Relaxed structures: Nb2W3

In Nb2W3, every Nb atom was replaced by Ti, Mo or Ta. Each began in the structure of Nb2W3, and the atoms and the lattice relaxed within its symmetry.

Ti2W3 (C2/m), relaxed in PBEsol (VASP):
{"group": "C2/m", "cell": {"a": 13.049, "b": 4.438, "c": 2.735, "beta": 97.93}, "sites": [["Ti", "4i", 0.2002, 0, 0.782], ["W", "2a", 0, 0, 0], ["W", "4i", 0.099, 0.5, 0.3948]]}

Mo2W3 (C2/m), relaxed in PBEsol (VASP):
{"group": "C2/m", "cell": {"a": 12.963, "b": 4.458, "c": 2.722, "beta": 98.03}, "sites": [["Mo", "4i", 0.2002, 0, 0.8016], ["W", "2a", 0, 0, 0], ["W", "4i", 0.1004, 0.5, 0.4015]]}

Mo2W3 (C2/m), held on the lattice of Nb2W3, relaxed in PBEsol (VASP):
{"group": "C2/m", "cell": {"a": 13.197, "b": 4.516, "c": 2.76, "beta": 98.02}, "sites": [["Mo", "4i", 0.2001, 0, 0.8013], ["W", "2a", 0, 0, 0], ["W", "4i", 0.1002, 0.5, 0.4014]]}
